Relaxed structures: SiO2

Films of SiO2 with (100) faces were cut to different thicknesses. Each has the bulk's composition, and bare surfaces. The in-plane lattice was held at the bulk's, and all atoms relaxed.

The (100) surface of SiO2 (P42/mnm), 4.2 Å film, relaxed in PBEsol (GPAW):
6
Lattice="4.2098 0 0 0 2.6933 0 0 0 16.7253" pbc="T T F"
O 2.812 0 6.427
Si 2.302 1.347 7.33
O 1.2 0 8
O 3.305 1.347 8.726
Si 0.198 0 9.395
O 0.708 1.347 10.298

The (100) surface of SiO2 (P42/mnm), 6.3 Å film, relaxed in PBEsol (GPAW):
9
Lattice="4.2098 0 0 0 2.6933 0 0 0 18.8223" pbc="T T F"
O 2.69 0 6.408
Si 2.195 1.347 7.322
O 1.152 0 8.052
O 3.335 1.347 8.638
Si 0 0 9.411
O 0.875 1.347 10.184
O 3.058 0 10.77
Si 2.015 1.347 11.5
O 1.52 0 12.414

The (100) surface of SiO2 (P42/mnm), 8.4 Å film, relaxed in PBEsol (GPAW):
12
Lattice="4.2098 0 0 0 2.6933 0 0 0 20.9193" pbc="T T F"
O 2.737 0 6.396
Si 2.248 1.347 7.313
O 1.212 0 8.051
O 3.391 1.347 8.623
Si 0.057 0 9.401
O 0.879 1.347 10.206
O 2.984 0 10.713
Si 2.162 1.347 11.518
O 1.286 0 12.296
O 3.317 1.347 12.868
Si 0.143 0 13.606
O 0.633 1.347 14.523

The (100) surface of SiO2 (P42/mnm), 10.5 Å film, relaxed in PBEsol (GPAW):
15
Lattice="4.2098 0 0 0 2.6933 0 0 0 23.0163" pbc="T T F"
O 2.683 0 6.39
Si 2.196 1.347 7.308
O 1.163 0 8.049
O 3.342 1.347 8.614
Si 0.004 0 9.396
O 0.824 1.347 10.205
O 2.931 0 10.701
Si 2.105 1.347 11.508
O 1.279 0 12.315
O 3.386 1.347 12.812
Si 4.205 0 13.62
O 0.867 1.347 14.402
O 3.047 0 14.967
Si 2.013 1.347 15.709
O 1.526 0 16.627
